Relaxed structures: Ni3Cu3Sn2

A uniaxial stress strained Ni3Cu3Sn2 along [001]. Positive strain is tensile. Indices refer to the conventional cell of the ordered crystal (Pm). On the hexagonal axes of the simpler crystal in which Ni and Cu aren't told apart, [001] is of the type <11-20>. The atoms and the rest of the lattice relaxed, so that the only stress is the imposed one.

Ni3Cu3Sn2 (Pm), relaxed in PBE (VASP):
{"group": "Pm", "cell": {"a": 5.363, "b": 4.318, "c": 5.409, "beta": 118.88}, "sites": [["Cu", "1a", 0.8448, 0, 0.1474], ["Cu", "1b", 0.1549, 0.5, 0.8507], ["Cu", "1b", 0.6886, 0.5, 0.852], ["Ni", "1a", 0.3287, 0, 0.155], ["Ni", "1a", 0.8358, 0, 0.6676], ["Ni", "1b", 0.1585, 0.5, 0.3328], ["Sn", "1a", 0.3286, 0, 0.6549], ["Sn", "1b", 0.6602, 0.5, 0.3395]]}

Ni3Cu3Sn2 (Pm), -1% uniaxial strain along [001], relaxed in PBE (VASP):
{"group": "Pm", "cell": {"a": 5.355, "b": 4.329, "c": 5.364, "beta": 118.51}, "sites": [["Cu", "1a", 0.1487, 0, 0.8455], ["Cu", "1b", 0.8496, 0.5, 0.1541], ["Cu", "1b", 0.8524, 0.5, 0.6889], ["Ni", "1a", 0.1551, 0, 0.329], ["Ni", "1a", 0.6665, 0, 0.8366], ["Ni", "1b", 0.3335, 0.5, 0.1574], ["Sn", "1a", 0.6555, 0, 0.3301], ["Sn", "1b", 0.3388, 0.5, 0.6583]]}

Ni3Cu3Sn2 (Pm), -2% uniaxial strain along [001], relaxed in PBE (VASP):
{"group": "Pm", "cell": {"a": 5.301, "b": 4.34, "c": 5.366, "beta": 118.11}, "sites": [["Cu", "1a", 0.1497, 0, 0.8464], ["Cu", "1b", 0.8486, 0.5, 0.1533], ["Cu", "1b", 0.8529, 0.5, 0.6892], ["Ni", "1a", 0.155, 0, 0.3293], ["Ni", "1a", 0.6654, 0, 0.8376], ["Ni", "1b", 0.3342, 0.5, 0.1561], ["Sn", "1a", 0.656, 0, 0.3316], ["Sn", "1b", 0.3381, 0.5, 0.6564]]}

Ni3Cu3Sn2 (Pm), -3% uniaxial strain along [001], relaxed in PBE (VASP):
{"group": "Pm", "cell": {"a": 5.247, "b": 4.351, "c": 5.367, "beta": 117.69}, "sites": [["Cu", "1a", 0.1507, 0, 0.8473], ["Cu", "1b", 0.8478, 0.5, 0.1525], ["Cu", "1b", 0.8534, 0.5, 0.6897], ["Ni", "1a", 0.155, 0, 0.3296], ["Ni", "1a", 0.6644, 0, 0.8386], ["Ni", "1b", 0.3348, 0.5, 0.1548], ["Sn", "1a", 0.6563, 0, 0.3332], ["Sn", "1b", 0.3376, 0.5, 0.6545]]}

Ni3Cu3Sn2 (Pm), -3% uniaxial strain along [001], other dimensions held, relaxed in PBE (VASP):
{"group": "Pm", "cell": {"a": 5.247, "b": 4.318, "c": 5.326, "beta": 118.15}, "sites": [["Cu", "1a", 0.1507, 0, 0.8461], ["Cu", "1b", 0.8477, 0.5, 0.1534], ["Cu", "1b", 0.852, 0.5, 0.6879], ["Ni", "1a", 0.1552, 0, 0.3293], ["Ni", "1a", 0.6656, 0, 0.8383], ["Ni", "1b", 0.3344, 0.5, 0.1562], ["Sn", "1a", 0.6565, 0, 0.3325], ["Sn", "1b", 0.3378, 0.5, 0.6563]]}
